Computed properties of Ag2BiF8 (C2/m)

Ag2BiF8 was built from Ag2SbF8 (C2/m) by replacing Sb by Bi.

How was it computed?
The geometry is from rev-vdW-DF2 (VASP, 520 eV cutoff) under symmetry constraints. Values from r2SCAN+D3(BJ) (VASP) follow a separate relaxation.

Computing times, on virtual CPUs of a shared Intel Xeon server
Method | k-points | One run
rev-vdW-DF2 (VASP) | 5×5×7 | 4.6 min on 16 CPUs
OFR2 (VASP) | 5×5×7 | 3.4 min on 4 CPUs
r2SCAN+D3(BJ) (VASP) | 5×5×7 | 3.2 min on 8 CPUs
One run is the wall time to compute the 11-atom cell from scratch, at fixed geometry with those k-points, plus any analysis of its bands, orbitals and charges, which differs between methods.

The density of states is a broadened average over interpolated bands, and can be 20% or more from the value at the Fermi level itself.

Where are the atoms?
The crystal is monoclinic (C2/m). Its primitive cell in POSCAR format:
Ag2BiF8
1.0
4.7112 -3.6413 -0.3254
4.7112 3.6413 -0.3254
-0.6736 0 5.0448
F Ag Bi
8 2 1
Direct
0.1471 0.1471 0.7054
0.8529 0.8529 0.2946
0.4218 0.4218 0.2407
0.5782 0.5782 0.7593
0.9185 0.3521 0.2454
0.0815 0.6479 0.7546
0.6479 0.0815 0.7546
0.3521 0.9185 0.2454
0.3631 0.3631 0.718
0.6369 0.6369 0.282
0 0 0

What does the calculation predict?
Property | rev-vdW-DF2 | r2SCAN+D3(BJ)
Formation energy (eV/atom) | −1.592 | −1.671
Volume per atom (Å³) | 15.59 | 14.96
Density of states within 0.4 eV of E_F (states/eV per atom) | 0.38 | 0.35

It has no band gap in rev-vdW-DF2, and the states at the Fermi level are mainly Ag d and F p. The hybrid HSE06+D3(BJ) in the program VASP has no result, as it failed a test of convergence.